Relaxed structures: Sc2InGaO6

In Sc2InGaO6, every Sc atom was replaced by Al, Y or Bi. Each began in the structure of Sc2InGaO6, and the atoms and the lattice relaxed within its symmetry.

Y2InGaO6 (P-3m1), held on the lattice of Sc2InGaO6, relaxed in PBEsol (VASP):
{"group": "P-3m1", "cell": {"a": 3.368, "c": 12.404}, "sites": [["Ga", "1b", 0, 0, 0.5], ["In", "1a", 0, 0, 0], ["O", "2c", 0, 0, 0.2369], ["O", "2d", "1/3", "2/3", 0.566], ["O", "2d", "1/3", "2/3", 0.921], ["Y", "2d", "1/3", "2/3", 0.7446]]}
